Crystal record: CsCoCrF6 (C2/m)

The starting structure is Materials Project mp-1225975.

VASP relaxed the atoms and the lattice in PBE+U, with PBE PAW potentials (F, Cr_pv, Co, Cs_sv), a 520 eV cutoff, Gaussian smearing of 0.05 eV, U = 3.7 eV on Cr d, U = 3.32 eV on Co d and 4×4×4 k-points along the computed cell's own vectors. r2SCAN was run once at that geometry, with no U, from the same starting spins. Its potential for Cr has the 3p shell in the core. The spins are collinear and spin–orbit coupling is left out, so no moment has an orbital part. An atom's moment is the part within a sphere round it, so the atoms' moments needn't add up to the cell's. In a test, such moments on V to Ni lay typically 0.2 to 0.4 μB from measured ordered moments. In a test, a search of spin orders like the one below ended with antiparallel spins for three in four known antiferromagnets, and with parallel ones for seven in eight ferromagnets.

Computing times, on virtual CPUs of a shared Intel Xeon server
Method | k-points | Work | Runs | Total CPU time
PBE+U (VASP) | 4×4×4 | 1 cell of 18 atoms, relaxed | 7 | 16 h
r2SCAN (VASP) | 4×4×4 | 1 cell of 18 atoms, fixed geometry | 1 | 2.4 h
A total includes any relaxation, mostly from another method's geometry, and further runs for band edges, spin states, other properties or references, whose cells and meshes can differ.

The relaxed crystal lies within 0.1 Å of the higher symmetry Imma. In a test of crystals so near a higher symmetry, about one in twenty had stopped over 1 meV per atom short of its minimum. The PBE+U formation energy is against the pure elements, each relaxed by the same method but with no U on Cr or Co. It includes the fitted corrections of Wang et al. (2021) that the Materials Project uses: −0.462 eV for each F, −1.999 eV for each Cr and −1.638 eV for each Co. In a test on known compounds, such values lay typically 0.05 eV per atom from measured enthalpies, and over 0.18 in one case of ten. It doesn't show whether the crystal is stable against other compounds.

The crystal is monoclinic, C2/m (No. 12), with a = 12.957 Å, b = 7.424 Å, c = 7.453 Å, β = 124.9°. These and the sites are of the conventional cell, and the computed one has 18 atoms.

Element | Site | Position | Spin moment in PBE+U (μB) | Spin moment in r2SCAN (μB)
F | 4i | 0.4394, 0, 0.1896 | 0.00 | 0.00
F | 4i | 0.1769, 0, 0.4302 | 0.06 | 0.08
F | 8j | 0.3777, 0.1874, 0.4257 | 0.02 | 0.02
F | 8j | 0.1221, 0.3126, 0.1710 | 0.02 | 0.04
Cr | 2b | 0, 1/2, 0 | 2.93 | 2.88
Cr | 2d | 0, 1/2, 1/2 | −2.89 | −2.85
Co | 4f | 1/4, 1/4, 1/2 | 2.80 | 2.77
Cs | 4i | 0.1178, 0, 0.8662 | 0.00 | 0.00

Net spin moment of the 18-atom cell: PBE+U gives 6.00 μB, r2SCAN gives 6.00 μB
Formation energy: PBE+U gives −2.893 eV/atom
Volume: PBE+U gives 16.33 Å³ per atom

In PBE+U the state given has antiparallel spins that don't cancel, and a gap at the computed k-points. Its spins started with sizes of 4 μB on Cr and 4 μB on Co. The crystal was first relaxed from a start with parallel spins, and two other patterns of signs were then tried at that geometry. The lower lay 2 meV per atom of Co or Cr below the first state, so it was relaxed in its turn and is the one given. The first had parallel spins, with a net moment of 12.00 μB for this cell. So small a difference leaves the true order open. The relaxation kept the symmetry of the atoms and their starting spins. Any distortions of under 0.02 Å were then averaged out. The crystal started in the space group Imma and ended in C2/m. That change may belong to this one state at 0 K, and need not be seen in a sample.